Crystal record: HfCoB3 (Cmcm)

HfCoB3 was built from TiCoB3 (Cmcm) by replacing Ti by Hf.

Structure relaxed by r2SCAN in a DFT program. Also run on that structure: the hybrid HSE06. Relaxed separately: PBEsol and the machine-learned potential PET-OMat-S.

Computing times, on virtual CPUs of a shared AMD EPYC server
Method | k-points | One run
r2SCAN | 10×10×10 | 95 s on 1 CPU
PBEsol | 10×10×10 | 79 s on 1 CPU
r2SCAN+rVV10 | 10×10×10 | 62 s on 1 CPU
HSE06 | 10×10×10 | 68 s on 16 CPUs
HISS | 10×10×10 | 94 s on 16 CPUs
PET-OMat-S | n/a | under 1 s on 1 CPU
PBEsol+DMFT (w2dynamics) | 12×10×10 | not given
One run is the wall time to compute the 10-atom cell from scratch, at fixed geometry with those k-points, plus any analysis of its bands, orbitals and charges, which differs between methods. DMFT's k-points and times are for primitive cells, which can have fewer atoms, and one run covers its bands and all the iterations of its loop.

The properties listed below are for a state with no moment on Co. HSE06 tends to make a metal's bands too wide and its moments too large, so a GGA is often nearer to measurement. The density of states is a broadened average over interpolated bands, and can be 20% or more from the value at the Fermi level itself.

The crystal is orthorhombic (Cmcm). Its primitive cell in JSON:
{"lattice_angstrom": [[0.0, 0.0, -3.0981], [-3.2996, 0.0, 0.0], [-1.6498, 8.8838, 0.0]], "species": ["B", "B", "B", "B", "B", "B", "Hf", "Hf", "Co", "Co"], "fractional": [[0.75, 0.6317, 0.7366], [0.25, 0.3683, 0.2634], [0.75, 0.5255, 0.949], [0.25, 0.4745, 0.051], [0.75, 0.3174, 0.3652], [0.25, 0.6826, 0.6348], [0.75, 0.9222, 0.1555], [0.25, 0.0778, 0.8445], [0.75, 0.206, 0.5879], [0.25, 0.794, 0.4121]]}

Property | r2SCAN | HSE06 | PBEsol | PET-OMat-S
Formation energy (eV/atom) | −0.669 | n/a | −0.745 | −0.668
Volume per atom (Å³) | 9.08 | n/a | 8.96 | 9.19
Bulk modulus (GPa) | n/a | n/a | n/a | 255
Density of states within 0.4 eV of E_F (states/eV per atom) | 0.21 | 0.12 | 0.25 | n/a

It has no band gap in r2SCAN, and the states at the Fermi level are mainly Co d, Hf d and B p. It has none in HSE06 or HISS either. Dynamical mean-field theory (PBEsol+DMFT in w2dynamics; U = 7.3 eV and J = 0.88 eV on Co d) describes the paramagnet at 600 K. Such results depend on U and J. The paramagnet is a Fermi liquid. It has a mass enhancement of 1.2 and no large unscreened d moment.

At 0 K, PET-OMat-S finds no imaginary vibration in a supercell of 40 atoms.